Relaxed structures: V2Mo

Films of V2Mo with (110) faces were cut to different thicknesses. Each has the bulk's composition, and bare surfaces. The in-plane lattice was held at the bulk's, and all atoms relaxed.

V2Mo (I4/mmm), relaxed in r2SCAN:
{"group": "I4/mmm", "cell": {"a": 3.035, "c": 9.086}, "sites": [["Mo", "2a", 0, 0, 0], ["V", "4e", 0, 0, 0.3339]]}

V2Mo (I4/mmm), relaxed in PBEsol:
{"group": "I4/mmm", "cell": {"a": 3.011, "c": 9.026}, "sites": [["Mo", "2a", 0, 0, 0], ["V", "4e", 0, 0, 0.3332]]}

V2Mo (I4/mmm), relaxed in r2SCAN+SOC:
{"group": "I4/mmm", "cell": {"a": 3.035, "c": 9.086}, "sites": [["Mo", "2a", 0, 0, 0], ["V", "4e", 0, 0, 0.3339]]}

The (110) surface of V2Mo (I4/mmm), 6.4 Å film, relaxed in r2SCAN:
9
Lattice="4.2919 0 0 -2.146 4.5431 0 0 0 17.2586" pbc="T T F"
Mo 2.146 0 6.467
V 0 1.489 6.571
V 2.146 3.054 6.571
Mo 0 0 8.629
V 2.146 1.508 8.629
V 0 3.035 8.629
V 0 1.489 10.688
V 2.146 3.054 10.688
Mo 2.146 0 10.791

The (110) surface of V2Mo (I4/mmm), 6.4 Å film, relaxed in PBEsol:
9
Lattice="4.2585 0 0 -2.1293 4.5129 0 0 0 17.2586" pbc="T T F"
Mo 2.129 0 6.488
V 0 1.486 6.582
V 2.129 3.027 6.582
Mo 0 0 8.629
V 2.129 1.501 8.629
V 0 3.012 8.629
V 0 1.486 10.677
V 2.129 3.027 10.677
Mo 2.129 0 10.771

The (110) surface of V2Mo (I4/mmm), 6.4 Å film, relaxed in r2SCAN+SOC:
9
Lattice="4.2926 0 0 -2.1463 4.543 0 0 0 17.2586" pbc="T T F"
Mo 2.146 0 6.468
V 0 1.49 6.571
V 2.146 3.053 6.571
Mo 0 0 8.629
V 2.146 1.508 8.629
V 0 3.035 8.629
V 0 1.49 10.687
V 2.146 3.053 10.687
Mo 2.146 0 10.791

The (110) surface of V2Mo (I4/mmm), 8.5 Å film, relaxed in r2SCAN:
12
Lattice="4.2919 0 0 -2.146 4.5431 0 0 0 19.3878" pbc="T T F"
Mo 2.146 0 6.486
V 0 1.483 6.618
V 2.146 3.06 6.618
Mo 0 0 8.621
V 2.146 1.51 8.603
V 0 3.033 8.603
Mo 2.146 0 10.766
V 0 1.51 10.785
V 2.146 3.033 10.785
V 2.146 1.483 12.77
V 0 3.06 12.77
Mo 0 0 12.902

The (110) surface of V2Mo (I4/mmm), 8.5 Å film, relaxed in PBEsol:
12
Lattice="4.2585 0 0 -2.1293 4.5129 0 0 0 19.3878" pbc="T T F"
Mo 2.129 0 6.509
V 0 1.482 6.629
V 2.129 3.031 6.629
Mo 0 0 8.628
V 2.129 1.502 8.609
V 0 3.011 8.609
Mo 2.129 0 10.76
V 0 1.502 10.779
V 2.129 3.011 10.779
V 2.129 1.482 12.759
V 0 3.031 12.759
Mo 0 0 12.879

The (110) surface of V2Mo (I4/mmm), 8.5 Å film, relaxed in r2SCAN+SOC:
12
Lattice="4.2926 0 0 -2.1463 4.543 0 0 0 19.3878" pbc="T T F"
Mo 2.146 0 6.485
V 0 1.483 6.617
V 2.146 3.06 6.617
Mo 0 0 8.621
V 2.146 1.51 8.603
V 0 3.033 8.603
Mo 2.146 0 10.766
V 0 1.51 10.785
V 2.146 3.033 10.785
V 2.146 1.483 12.771
V 0 3.06 12.771
Mo 0 0 12.903

The (110) surface of V2Mo (I4/mmm), 10.6 Å film, relaxed in r2SCAN:
15
Lattice="4.2919 0 0 -2.146 4.5431 0 0 0 21.5171" pbc="T T F"
Mo 2.146 0 6.463
V 0 1.48 6.603
V 2.146 3.063 6.603
Mo 0 0 8.616
V 2.146 1.504 8.605
V 0 3.039 8.605
Mo 2.146 0 10.759
V 0 1.516 10.759
V 2.146 3.027 10.759
Mo 0 0 12.901
V 2.146 1.504 12.912
V 0 3.039 12.912
V 0 1.48 14.914
V 2.146 3.063 14.914
Mo 2.146 0 15.055

The (110) surface of V2Mo (I4/mmm), 10.6 Å film, relaxed in PBEsol:
15
Lattice="4.2585 0 0 -2.1293 4.5129 0 0 0 21.5171" pbc="T T F"
Mo 2.129 0 6.495
V 0 1.48 6.621
V 2.129 3.032 6.621
Mo 0 0 8.629
V 2.129 1.497 8.619
V 0 3.015 8.619
Mo 2.129 0 10.759
V 0 1.508 10.759
V 2.129 3.005 10.759
Mo 0 0 12.888
V 2.129 1.497 12.898
V 0 3.015 12.898
V 0 1.48 14.896
V 2.129 3.032 14.896
Mo 2.129 0 15.022

The (110) surface of V2Mo (I4/mmm), 10.6 Å film, relaxed in r2SCAN+SOC:
15
Lattice="4.2926 0 0 -2.1463 4.543 0 0 0 21.5171" pbc="T T F"
Mo 2.146 0 6.463
V 0 1.481 6.602
V 2.146 3.062 6.602
Mo 0 0 8.616
V 2.146 1.504 8.605
V 0 3.039 8.605
Mo 2.146 0 10.759
V 0 1.516 10.759
V 2.146 3.027 10.759
Mo 0 0 12.901
V 2.146 1.504 12.912
V 0 3.039 12.912
V 0 1.481 14.915
V 2.146 3.062 14.915
Mo 2.146 0 15.055

The (110) surface of V2Mo (I4/mmm), 12.8 Å film, relaxed in r2SCAN:
18
Lattice="4.2919 0 0 -2.146 4.5431 0 0 0 23.6464" pbc="T T F"
Mo 2.146 0 6.45
V 0 1.48 6.601
V 2.146 3.063 6.601
Mo 0 0 8.604
V 2.146 1.506 8.597
V 0 3.038 8.597
Mo 2.146 0 10.752
V 0 1.51 10.759
V 2.146 3.033 10.759
Mo 0 0 12.894
V 2.146 1.51 12.888
V 0 3.033 12.888
Mo 2.146 0 15.042
V 0 1.506 15.05
V 2.146 3.038 15.05
V 2.146 1.48 17.046
V 0 3.063 17.046
Mo 0 0 17.196

The (110) surface of V2Mo (I4/mmm), 12.8 Å film, relaxed in PBEsol:
18
Lattice="4.2585 0 0 -2.1293 4.5129 0 0 0 23.6464" pbc="T T F"
Mo 2.129 0 6.489
V 0 1.48 6.623
V 2.129 3.033 6.623
Mo 0 0 8.625
V 2.129 1.499 8.619
V 0 3.013 8.619
Mo 2.129 0 10.759
V 0 1.504 10.768
V 2.129 3.009 10.768
Mo 0 0 12.887
V 2.129 1.504 12.879
V 0 3.009 12.879
Mo 2.129 0 15.022
V 0 1.499 15.028
V 2.129 3.013 15.028
V 2.129 1.48 17.023
V 0 3.033 17.023
Mo 0 0 17.158

The (110) surface of V2Mo (I4/mmm), 12.8 Å film, relaxed in r2SCAN+SOC:
18
Lattice="4.2926 0 0 -2.1463 4.543 0 0 0 23.6464" pbc="T T F"
Mo 2.146 0 6.451
V 0 1.48 6.599
V 2.146 3.063 6.599
Mo 0 0 8.604
V 2.146 1.506 8.597
V 0 3.037 8.597
Mo 2.146 0 10.753
V 0 1.511 10.758
V 2.146 3.032 10.758
Mo 0 0 12.894
V 2.146 1.511 12.888
V 0 3.032 12.888
Mo 2.146 0 15.042
V 0 1.506 15.05
V 2.146 3.037 15.05
V 2.146 1.48 17.048
V 0 3.063 17.048
Mo 0 0 17.196
